Relaxed structures: SnHgS2

In SnHgS2, one S atom in 18 (site 1 of 2) was replaced by As, Br or Bi. All runs used one cell of 36 atoms, in which the atoms and the lattice relaxed.

SnHgS2 (P3m1), relaxed in r2SCAN+rVV10:
{"group": "P3m1", "cell": {"a": 3.632, "c": 9.286}, "sites": [["Hg", "1a", 0, 0, 0.9998], ["S", "1a", 0, 0, 0.3769], ["S", "1b", "1/3", "2/3", 0.6959], ["Sn", "1c", "2/3", "1/3", 0.5363]]}

SnHgS2 (P3m1), relaxed in r2SCANh:
{"group": "P3m1", "cell": {"a": 3.647, "c": 9.791}, "sites": [["Hg", "1a", 0, 0, 0.0011], ["S", "1a", 0, 0, 0.6127], ["S", "1c", "2/3", "1/3", 0.3139], ["Sn", "1b", "1/3", "2/3", 0.4634]]}

As substituting for S (site 1 of 2) in SnHgS2 (P3m1), 1 in 18, relaxed in r2SCAN:
{"group": "R3m", "cell": {"a": 11.015, "c": 28.578}, "sites": [["As", "3a", 0, 0, 0.2131], ["Hg", "3a", 0, 0, 0.0012], ["Hg", "3a", 0, 0, 0.326], ["Hg", "3a", 0, 0, 0.6671], ["Hg", "18c", 0.0333, 0.3652, 0.9981], ["S", "3a", 0, 0, 0.5384], ["S", "3a", 0, 0, 0.8725], ["S", "9b", 0.1075, 0.5537, 0.7692], ["S", "9b", 0.1082, 0.5541, 0.4378], ["S", "9b", 0.1109, 0.2218, 0.4364], ["S", "18c", 0.0014, 0.3384, 0.2064], ["Sn", "9b", 0.219, 0.1095, 0.1565], ["Sn", "9b", 0.2217, 0.4434, 0.1546], ["Sn", "9b", 0.2218, 0.4436, 0.4883]]}

As substituting for S (site 1 of 2) in SnHgS2 (P3m1), 1 in 18, relaxed in PBEsol:
{"group": "R3m", "cell": {"a": 10.984, "c": 26.81}, "sites": [["As", "3a", 0, 0, 0.7839], ["Hg", "3a", 0, 0, 0.3274], ["Hg", "3a", 0, 0, 0.6682], ["Hg", "3a", 0, 0, 0.9935], ["Hg", "18c", 0.0008, 0.2867, 0.669], ["S", "3a", 0, 0, 0.1256], ["S", "3a", 0, 0, 0.4566], ["S", "9b", 0.2191, 0.4382, 0.5687], ["S", "9b", 0.2197, 0.1099, 0.5669], ["S", "9b", 0.2199, 0.4398, 0.901], ["S", "18c", 0.0009, 0.3383, 0.7902], ["Sn", "9b", 0.1093, 0.2187, 0.8447], ["Sn", "9b", 0.1099, 0.555, 0.1776], ["Sn", "9b", 0.1104, 0.5552, 0.8465]]}

As substituting for S (site 1 of 2) in SnHgS2 (P3m1), 1 in 18, relaxed in r2SCAN+rVV10:
{"group": "R3m", "cell": {"a": 10.952, "c": 27.372}, "sites": [["As", "3a", 0, 0, 0.2158], ["Hg", "3a", 0, 0, 0.0011], ["Hg", "3a", 0, 0, 0.3283], ["Hg", "3a", 0, 0, 0.667], ["Hg", "18c", 0.0315, 0.3611, 0.9982], ["S", "3a", 0, 0, 0.5415], ["S", "3a", 0, 0, 0.8741], ["S", "9b", 0.1075, 0.5537, 0.4345], ["S", "9b", 0.1075, 0.5537, 0.7669], ["S", "9b", 0.1102, 0.2205, 0.434], ["S", "18c", 0.0004, 0.3386, 0.2087], ["Sn", "9b", 0.2195, 0.1097, 0.1566], ["Sn", "9b", 0.2217, 0.4435, 0.155], ["Sn", "9b", 0.2219, 0.4438, 0.4875]]}

As substituting for S (site 1 of 2) in SnHgS2 (P3m1), 1 in 18, relaxed in HSE06:
{"group": "R3m", "cell": {"a": 11.003, "c": 30.237}, "sites": [["As", "3a", 0, 0, 0.7902], ["Hg", "3a", 0, 0, 0.0014], ["Hg", "3a", 0, 0, 0.3344], ["Hg", "3a", 0, 0, 0.6886], ["Hg", "18c", 0.0022, 0.3101, 0.6684], ["S", "3a", 0, 0, 0.1299], ["S", "3a", 0, 0, 0.4644], ["S", "9b", 0.2207, 0.4414, 0.5599], ["S", "9b", 0.2212, 0.4424, 0.8914], ["S", "9b", 0.2221, 0.4442, 0.2264], ["S", "18c", 0.0051, 0.3352, 0.1296], ["Sn", "9b", 0.1099, 0.555, 0.8441], ["Sn", "9b", 0.1102, 0.2205, 0.843], ["Sn", "9b", 0.1104, 0.5552, 0.1784]]}

Br substituting for S (site 1 of 2) in SnHgS2 (P3m1), 1 in 18, relaxed in r2SCAN:
{"group": "R3m", "cell": {"a": 11.025, "c": 29.413}, "sites": [["Br", "3a", 0, 0, 0.215], ["Hg", "3a", 0, 0, 0.3378], ["Hg", "3a", 0, 0, 0.664], ["Hg", "3a", 0, 0, 0.9982], ["Hg", "18c", 0.0032, 0.3335, 0.9992], ["S", "3a", 0, 0, 0.5389], ["S", "3a", 0, 0, 0.8702], ["S", "9b", 0.1093, 0.2187, 0.1061], ["S", "9b", 0.1095, 0.2189, 0.7693], ["S", "9b", 0.1109, 0.2218, 0.4381], ["S", "18c", 0.0003, 0.3318, 0.8712], ["Sn", "9b", 0.2162, 0.4325, 0.8193], ["Sn", "9b", 0.2212, 0.1106, 0.4887], ["Sn", "9b", 0.2221, 0.4442, 0.4874]]}

Br substituting for S (site 1 of 2) in SnHgS2 (P3m1), 1 in 18, relaxed in PBEsol:
{"group": "R3m", "cell": {"a": 10.942, "c": 28.039}, "sites": [["Br", "3a", 0, 0, 0.218], ["Hg", "3a", 0, 0, 0.3406], ["Hg", "3a", 0, 0, 0.6647], ["Hg", "3a", 0, 0, 0.9986], ["Hg", "18c", 0.0042, 0.3095, 0.0008], ["S", "3a", 0, 0, 0.5409], ["S", "3a", 0, 0, 0.8727], ["S", "9b", 0.1091, 0.2181, 0.1028], ["S", "9b", 0.1095, 0.2191, 0.7659], ["S", "9b", 0.1108, 0.5554, 0.1008], ["S", "18c", 0.0015, 0.3344, 0.5405], ["Sn", "9b", 0.2163, 0.4327, 0.8193], ["Sn", "9b", 0.2211, 0.1105, 0.4878], ["Sn", "9b", 0.222, 0.4441, 0.4869]]}

Br substituting for S (site 1 of 2) in SnHgS2 (P3m1), 1 in 18, relaxed in r2SCAN+rVV10:
{"group": "R3m", "cell": {"a": 10.947, "c": 28.142}, "sites": [["Br", "3a", 0, 0, 0.7823], ["Hg", "3a", 0, 0, 0.0022], ["Hg", "3a", 0, 0, 0.3363], ["Hg", "3a", 0, 0, 0.6612], ["Hg", "18c", 0.0054, 0.335, 0.6679], ["S", "3a", 0, 0, 0.1269], ["S", "3a", 0, 0, 0.4585], ["S", "9b", 0.2186, 0.1093, 0.2331], ["S", "9b", 0.2192, 0.1096, 0.8966], ["S", "9b", 0.2222, 0.4444, 0.231], ["S", "18c", 0.0016, 0.3345, 0.7927], ["Sn", "9b", 0.0996, 0.5498, 0.5142], ["Sn", "9b", 0.1107, 0.2213, 0.5112], ["Sn", "9b", 0.1109, 0.5554, 0.8457]]}

Br substituting for S (site 1 of 2) in SnHgS2 (P3m1), 1 in 18, relaxed in HSE06 (doubtful: it relaxed to a cell whose proportions differ from the given one's by over 8%):
{"group": "R3m", "cell": {"a": 11.032, "c": 31.881}, "sites": [["Br", "3a", 0, 0, 0.7905], ["Hg", "3a", 0, 0, 0.0011], ["Hg", "3a", 0, 0, 0.3358], ["Hg", "3a", 0, 0, 0.663], ["Hg", "18c", 0.0001, 0.333, 0.6663], ["S", "3a", 0, 0, 0.1344], ["S", "3a", 0, 0, 0.4658], ["S", "9b", 0.2185, 0.1092, 0.8896], ["S", "9b", 0.2185, 0.1093, 0.2264], ["S", "9b", 0.2217, 0.1108, 0.5577], ["S", "18c", 0.0018, 0.3349, 0.8002], ["Sn", "9b", 0.0986, 0.5493, 0.5142], ["Sn", "9b", 0.1106, 0.2211, 0.5116], ["Sn", "9b", 0.1108, 0.5554, 0.8462]]}

Bi substituting for S (site 1 of 2) in SnHgS2 (P3m1), 1 in 18, spin-polarized, relaxed in r2SCAN:
{"group": "R3m", "cell": {"a": 11.045, "c": 28.829}, "sites": [["Bi", "3a", 0, 0, 0.775], ["Hg", "3a", 0, 0, 0.0009], ["Hg", "3a", 0, 0, 0.3337], ["Hg", "3a", 0, 0, 0.6564], ["Hg", "18c", 0.0085, 0.3242, 0.0008], ["S", "3a", 0, 0, 0.1285], ["S", "3a", 0, 0, 0.4638], ["S", "9b", 0.2204, 0.4408, 0.5654], ["S", "9b", 0.2216, 0.4432, 0.2313], ["S", "9b", 0.2217, 0.4433, 0.8958], ["S", "18c", 0.0063, 0.3363, 0.1284], ["Sn", "9b", 0.1094, 0.5547, 0.8453], ["Sn", "9b", 0.1106, 0.2213, 0.846], ["Sn", "9b", 0.1107, 0.5554, 0.1804]]}

Bi substituting for S (site 1 of 2) in SnHgS2 (P3m1), 1 in 18, spin-polarized, relaxed in PBEsol:
{"group": "R3m", "cell": {"a": 10.978, "c": 27.131}, "sites": [["Bi", "3a", 0, 0, 0.7714], ["Hg", "3a", 0, 0, 0.3325], ["Hg", "3a", 0, 0, 0.6525], ["Hg", "3a", 0, 0, 0.9995], ["Hg", "18c", 0.0076, 0.3621, 0.6663], ["S", "3a", 0, 0, 0.124], ["S", "3a", 0, 0, 0.4611], ["S", "9b", 0.2198, 0.4396, 0.5712], ["S", "9b", 0.2211, 0.4423, 0.2356], ["S", "9b", 0.2212, 0.1106, 0.2326], ["S", "18c", 0.0044, 0.3372, 0.1251], ["Sn", "9b", 0.1093, 0.5546, 0.8443], ["Sn", "9b", 0.1102, 0.2205, 0.8476], ["Sn", "9b", 0.1104, 0.5552, 0.1812]]}

Bi substituting for S (site 1 of 2) in SnHgS2 (P3m1), 1 in 18, spin-polarized, relaxed in r2SCAN+rVV10:
{"group": "R3m", "cell": {"a": 10.979, "c": 27.596}, "sites": [["Bi", "3a", 0, 0, 0.7729], ["Hg", "3a", 0, 0, 0.0005], ["Hg", "3a", 0, 0, 0.3348], ["Hg", "3a", 0, 0, 0.654], ["Hg", "18c", 0.0191, 0.3369, 0.0012], ["S", "3a", 0, 0, 0.125], ["S", "3a", 0, 0, 0.4612], ["S", "9b", 0.2196, 0.4391, 0.5691], ["S", "9b", 0.2212, 0.4424, 0.2334], ["S", "9b", 0.2215, 0.1108, 0.2312], ["S", "18c", 0.0048, 0.3364, 0.1258], ["Sn", "9b", 0.1094, 0.5547, 0.8442], ["Sn", "9b", 0.1103, 0.2206, 0.8472], ["Sn", "9b", 0.1104, 0.5552, 0.1803]]}

Bi substituting for S (site 1 of 2) in SnHgS2 (P3m1), 1 in 18, spin-polarized, relaxed in HSE06 (doubtful: it relaxed to a cell whose proportions differ from the given one's by over 8%):
{"group": "R3m", "cell": {"a": 11.027, "c": 31.328}, "sites": [["Bi", "3a", 0, 0, 0.219], ["Hg", "3a", 0, 0, 0.3376], ["Hg", "3a", 0, 0, 0.6652], ["Hg", "3a", 0, 0, 0.9992], ["Hg", "18c", 0.0011, 0.3305, 0.9993], ["S", "3a", 0, 0, 0.5323], ["S", "3a", 0, 0, 0.8669], ["S", "9b", 0.1075, 0.5537, 0.773], ["S", "9b", 0.1098, 0.5549, 0.4421], ["S", "9b", 0.1103, 0.5552, 0.1072], ["S", "18c", 0.0026, 0.3392, 0.2006], ["Sn", "9b", 0.2212, 0.1106, 0.154], ["Sn", "9b", 0.2213, 0.4427, 0.4881], ["Sn", "9b", 0.2221, 0.4442, 0.1534]]}
